Relaxed structures: ZrTaC2

Films of ZrTaC2 with (110) faces were cut to different thicknesses. Each has the bulk's composition, and bare surfaces. Indices refer to the conventional cell of the ordered crystal (P4/mmm). On the cubic axes of the simpler crystal in which Zr and Ta aren't told apart, (110) is of the type {100}. The in-plane lattice was held at the bulk's, and all atoms relaxed.

The (110) surface of ZrTaC2 (P4/mmm), 4.6 Å film, relaxed in PBEsol (VASP):
8
Lattice="4.5385 0 0 0 4.5506 0 0 0 15.2753" pbc="T T F"
C 0 0 6.505
Zr 2.269 0 6.499
C 2.269 2.275 6.492
Ta 0 2.275 6.655
Ta 0 0 8.62
C 2.269 0 8.783
C 0 2.275 8.771
Zr 2.269 2.275 8.776

The (110) surface of ZrTaC2 (P4/mmm), 6.8 Å film, relaxed in PBEsol (VASP):
12
Lattice="4.5385 0 0 0 4.5506 0 0 0 17.5506" pbc="T T F"
C 0 0 6.514
Zr 2.269 0 6.531
C 2.269 2.275 6.459
Ta 0 2.275 6.688
Ta 0 0 8.775
C 2.269 0 8.775
C 0 2.275 8.775
Zr 2.269 2.275 8.775
Ta 0 2.275 10.863
C 0 0 11.036
Zr 2.269 0 11.02
C 2.269 2.275 11.091

The (110) surface of ZrTaC2 (P4/mmm), 9.1 Å film, relaxed in PBEsol (VASP):
16
Lattice="4.5385 0 0 0 4.5506 0 0 0 19.8259" pbc="T T F"
C 0 0 6.53
Zr 2.269 0 6.522
C 2.269 2.275 6.461
Ta 0 2.275 6.68
C 2.269 0 8.716
C 0 2.275 8.743
Ta 0 0 8.821
Zr 2.269 2.275 8.808
Zr 2.269 0 11.018
Ta 0 2.275 11.005
C 0 0 11.083
C 2.269 2.275 11.11
Ta 0 0 13.146
C 0 2.275 13.296
Zr 2.269 2.275 13.303
C 2.269 0 13.365
